Computed properties of PdAuAg2Sn6 (P2)

The starting structure is that of AuSn4 (Ccce), with 1/4 of the Sn replaced by Ag and 1/2 of the Au replaced by Pd in one ordered arrangement.

We optimised the atoms and lattice with plane-wave r2SCAN in VASP, keeping the symmetry. For comparison we relaxed it with PBEsol (VASP) and the machine-learned potential PET-OMat-S.

Computing times, on virtual CPUs of a shared Intel Xeon server
Method | k-points | One run
r2SCAN (VASP) | 6×5×6 | not given
r2SCAN (GPAW) | 6×5×6 | 8.1 min on 8 CPUs
PBEsol (VASP) | 6×5×6 | not given
mBEEF (VASP) | 6×5×6 | not given
HSE06 (VASP) | 6×6×6 | not given
PET-OMat-S | n/a | under 1 s on 1 CPU
One run is the wall time to compute the 10-atom cell from scratch, at fixed geometry with those k-points, plus any analysis of its bands, orbitals and charges, which differs between methods. HSE06 (VASP) takes its exact exchange from every second k-point along each axis.

The density of states is a broadened average over interpolated bands, and can be 20% or more from the value at the Fermi level itself.

The crystal is monoclinic (P2). Its primitive cell in POSCAR format:
PdAuAg2Sn6
1.0
5.9602 0 -0.0062
0 6.5272 0
-2.7761 0 6.0311
Pd Ag Sn Au
1 2 6 1
Direct
0.5 0.5156 0
0.3041 0.3213 0.2747
0.6959 0.3213 0.7253
0.7952 0.1999 0.2617
0.2048 0.1999 0.7383
0.4612 0.8214 0.2643
0.0324 0.6522 0.7351
0.5388 0.8214 0.7357
0.9676 0.6522 0.2649
0 0.9948 0

Property | r2SCAN | PBEsol | PET-OMat-S
Formation energy (eV/atom) | −0.003 | −0.100 | −0.086
Volume per atom (Å³) | 23.45 | 22.72 | 24.05
Density of states at E_F (states/eV per atom) | 0.38 | 0.40 | n/a

It has no band gap in r2SCAN. It has none in HSE06 either.

At 0 K, PET-OMat-S finds almost no stiffness against one strain.